VMoAs4 (Cm)

The starting structure is a calculated one from the Open Quantum Materials Database.

The geometry is from r2SCAN (our DFT code, 500 eV cutoff) under symmetry constraints. Single-point runs followed with the hybrid HSE06 (our DFT code). Values from PBEsol (our DFT code) and the machine-learned potential PET-OMat-S follow a separate relaxation.

Computing times, on virtual CPUs of a shared AMD EPYC server
Method | k-points | One run
r2SCAN (our DFT code) | 12×12×6 | 1.7 min on 2 CPUs
r2SCAN (VASP) | 12×12×6 | not given
PBEsol (our DFT code) | 12×12×6 | 63 s on 2 CPUs
r2SCAN+SOC (our DFT code) | 12×12×6 | 2.7 min on 4 CPUs
HSE06 (our DFT code) | 11×11×6 | 2.2 min on 8 CPUs
HSE12s (our DFT code) | 11×11×6 | 2.1 min on 8 CPUs
PET-OMat-S | n/a | under 1 s on 1 CPU
One run is the wall time to compute the 6-atom cell from scratch, at fixed geometry with those k-points, plus any analysis of its bands, orbitals and charges, which differs between methods.

HSE06 tends to make a metal's bands too wide and its moments too large, so a GGA is often nearer to measurement. The density of states is a broadened average over interpolated bands, and can be 20% or more from the value at the Fermi level itself.

{"space_group": "Cm (No. 8)", "abc_angstrom": [9.072, 3.325, 7.561], "angles": [90, 119.63, 90], "sites": [["V", "2a", 0.9987, 0, 0.9998], ["As", "2a", 0.0103, 0, 0.6704], ["As", "2a", 0.3041, 0, 0.7367], ["As", "2a", 0.5561, 0, 0.2966], ["As", "2a", 0.7489, 0, 0.0889], ["Mo", "2a", 0.311, 0, 0.395]]}

Formation energy (eV/atom): r2SCAN gives −0.357, PBEsol gives −0.387, PET-OMat-S gives −0.308
Volume per atom (Å³): r2SCAN gives 16.52, PBEsol gives 16.09, PET-OMat-S gives 16.71
Bulk modulus (GPa): PBEsol gives 145, PET-OMat-S gives 118
Density of states at E_F (states/eV per atom): r2SCAN gives 0.50, HSE06 gives 0.33, PBEsol gives 0.54
Shear modulus (GPa): PBEsol gives 93, PET-OMat-S gives 82
Debye temperature from elasticity (K): PBEsol gives 456, PET-OMat-S gives 430
Highest phonon at Γ (cm⁻¹): PBEsol gives 331, PET-OMat-S gives 303

It has no band gap in r2SCAN, and the states at the Fermi level are mainly V d and Mo d. It has none in HSE06 or HSE12s either.

At 0 K, PBEsol finds no imaginary vibration at the zone centre.